Relaxed structures: HfTiSi2

The amount of Zr in HfTiSi2 was varied, by putting it in place of one Hf atom in cells of 32 and 16 atoms. In each cell the atoms and the lattice relaxed.

Zr substituting for Hf in HfTiSi2 (Pmn21), 12.5% Zr, relaxed in r2SCAN:
32
Lattice="0 6.6964 -5.1346 0 -6.6932 -5.1305 -7.3995 0.0016 -5.1326" pbc="T T T"
Si -3.697 1.476 -10.993
Hf -5.547 -0.501 -10.916
Hf -1.851 -0.504 -10.911
Ti -3.7 -2.842 -9.618
Ti -3.7 3.853 -9.62
Si -5.549 -4.634 -9.536
Si -5.543 2.064 -9.546
Si -1.851 2.061 -9.538
Si -5.545 -1.476 -8.423
Si -1.849 -1.471 -8.423
Si -5.55 5.224 -8.425
Hf -3.699 0.506 -8.35
Hf 0 0.506 -8.347
Ti -1.852 2.847 -7.052
Ti -5.547 -3.848 -7.05
Ti -1.851 -3.843 -7.046
Si -3.699 -2.055 -6.974
Si 0 -2.054 -6.971
Ti -5.548 2.852 -7.048
Si -3.7 4.639 -6.976
Si -3.703 1.474 -5.86
Si 0 1.477 -5.862
Si 0 -5.217 -5.845
Hf -5.548 -0.505 -5.778
Hf -1.853 -0.502 -5.784
Ti 0 -2.845 -4.481
Ti 0 3.85 -4.485
Si -1.856 2.063 -4.414
Si -1.854 -1.477 -3.291
Hf -3.701 0.504 -3.217
Zr 0 0.507 -3.215
Si 0 -2.061 -1.84

Zr substituting for Hf in HfTiSi2 (Pmn21), 12.5% Zr, relaxed in PBEsol:
32
Lattice="0 6.6476 -5.1076 0 -6.6448 -5.1039 -7.3747 0.0014 -5.1057" pbc="T T T"
Hf -5.528 -0.495 -10.863
Hf -1.845 -0.497 -10.858
Si -3.685 1.467 -10.941
Ti -3.687 -2.821 -9.565
Ti -3.687 3.825 -9.567
Si -5.531 -4.597 -9.478
Si -1.844 2.049 -9.48
Si -5.526 2.052 -9.487
Si -5.527 -1.466 -8.386
Si -1.843 -1.463 -8.386
Si -5.532 5.184 -8.387
Hf -3.687 0.5 -8.31
Hf 0 0.5 -8.307
Ti -5.529 -3.821 -7.01
Ti -1.845 -3.816 -7.007
Ti -5.529 2.83 -7.009
Ti -1.846 2.825 -7.012
Si -3.687 -2.044 -6.929
Si 0 -2.044 -6.926
Si -3.687 4.602 -6.931
Si 0 -5.178 -5.823
Hf -5.53 -0.499 -5.753
Hf -1.846 -0.497 -5.758
Si -3.69 1.466 -5.836
Si 0 1.468 -5.837
Ti 0 -2.823 -4.455
Ti 0 3.822 -4.459
Si -1.849 2.051 -4.381
Si -1.847 -1.467 -3.28
Hf -3.688 0.498 -3.204
Zr 0 0.501 -3.203
Si 0 -2.049 -1.823

Zr substituting for Hf in HfTiSi2 (Pmn21), 25% Zr, relaxed in r2SCAN:
16
Lattice="3.7051 -0.0031 5.1366 -3.7051 -0.0031 5.1366 0 -6.6986 0.0041" pbc="T T T"
Ti 0 -2.846 0.65
Hf 0 -6.196 1.922
Ti -1.849 -3.851 3.222
Ti 1.849 -3.851 3.222
Si 0 -2.059 3.296
Si 0 -5.227 4.41
Hf -1.855 -0.51 4.488
Hf 1.855 -0.51 4.488
Ti 0 -2.851 5.786
Si -1.857 -4.639 5.862
Si 1.857 -4.639 5.862
Si -1.857 -1.484 6.982
Si 1.857 -1.484 6.982
Zr 0 -6.198 7.058
Si 0 -2.068 8.43
Si 0 -5.226 9.559

Zr substituting for Hf in HfTiSi2 (Pmn21), 25% Zr, relaxed in PBEsol:
16
Lattice="3.6908 -0.0027 5.1092 -3.6908 -0.0027 5.1092 0 -6.6511 0.0035" pbc="T T T"
Ti 0 -2.825 0.649
Hf 0 -6.154 1.907
Ti -1.842 -3.824 3.207
Ti 1.842 -3.824 3.207
Si 0 -2.048 3.287
Si 0 -5.188 4.38
Hf -1.847 -0.503 4.46
Hf 1.847 -0.503 4.46
Si -1.849 -4.603 5.839
Si 1.849 -4.603 5.839
Ti 0 -2.83 5.757
Si -1.849 -1.474 6.937
Si 1.849 -1.474 6.937
Zr 0 -6.156 7.016
Si 0 -2.056 8.393
Si 0 -5.187 9.499
